Relaxed structures: ScTaGa2Si2

In ScTaGa2Si2, a fraction x of the Ga atoms was replaced by Al. Every composition used one cell of 12 atoms with 4 of these sites, and the atoms and the lattice relaxed.

ScTaAlGaSi2 (C2), relaxed in PBE (GPAW):
{"group": "C2", "cell": {"a": 5.084, "b": 8.643, "c": 5.154, "beta": 118.17}, "sites": [["Al", "2b", 0, 0.9141, 0.5], ["Ga", "2a", 0, 0.1625, 0], ["Sc", "2b", 0, 0.2538, 0.5], ["Si", "2a", 0, 0.8355, 0], ["Si", "2b", 0, 0.5802, 0.5], ["Ta", "2a", 0, 0.5039, 0]]}

ScTaAl2Si2 (C2), relaxed in PBE (GPAW):
{"group": "C2", "cell": {"a": 5.073, "b": 8.59, "c": 5.173, "beta": 118.05}, "sites": [["Al", "2a", 0, 0.1564, 0], ["Al", "2b", 0, 0.9181, 0.5], ["Sc", "2b", 0, 0.2571, 0.5], ["Si", "2a", 0, 0.8308, 0], ["Si", "2b", 0, 0.5857, 0.5], ["Ta", "2a", 0, 0.5018, 0]]}
